Computed properties of SrCaMgAsSb (Cmc21)

The starting structure is a calculated one from the Open Quantum Materials Database.

How was it computed?
Our DFT code relaxed the cell in HSE06, with our DFT code's soft PAW datasets, plane waves to 420 eV, Gaussian smearing of 0.02 eV. A copy was also relaxed with r2SCAN (our DFT code) and the machine-learned potential PET-MAD-S 1.6.

Computing times, on virtual CPUs of a shared AMD EPYC server
Method | k-points | One run
HSE06 (our DFT code) | 5×3×5 | 92 s on 4 CPUs
HSE06 (VASP) | 4×2×4 | not given
r2SCAN (our DFT code) | 5×3×5 | 92 s on 1 CPU
TPSS (VASP) | 5×3×5 | not given
PET-MAD-S 1.6 | n/a | under 1 s on 1 CPU
One run is the wall time to compute the 10-atom cell from scratch, at fixed geometry with those k-points, plus any analysis of its bands, orbitals and charges, which differs between methods. Semilocal runs correct the energies, forces and stresses of HSE06 (VASP) for a coarse k-mesh, and a single run's time leaves them out.

Spin-orbit coupling is left out of the properties listed below, though the crystal holds Sb.

Where are the atoms?
The crystal is orthorhombic (Cmc21). Its primitive cell in fractional coordinates:
a, b, c = 4.502, 7.677, 8.865 Å; α, β, γ = 90°, 75.29°, 90°
Mg 0.4039 0.6909 0.1922
Mg 0.5961 0.1909 0.8078
Ca 0.035 0.8583 0.9301
Ca 0.965 0.3583 0.0699
As 0.1677 0.1011 0.6646
As 0.8323 0.6011 0.3354
Sr 0.2107 0.4997 0.5785
Sr 0.7893 0.9997 0.4215
Sb 0.4349 0.0653 0.1302
Sb 0.5651 0.5653 0.8698

What does the calculation predict?
Property | HSE06 | r2SCAN | PET-MAD-S 1.6
Band gap (eV) | 1.58 | 1.35 | n/a
Formation energy (eV/atom) | −1.142 | −1.208 | −1.213
Volume per atom (Å³) | 29.63 | 29.61 | 29.42
Bulk modulus (GPa) | n/a | n/a | 39

In HSE06 the gap is indirect; the valence edge is mainly Sb p; the conduction edge is mainly Ca d and Sr d. LDA in the program VASP disagrees on the band gap, giving 0.90 eV. PBEsol in our DFT code disagrees on the band gap, giving 0.91 eV.

What is known of its stability?
At 0 K, PBEsol in our DFT code finds no imaginary vibration at the zone centre.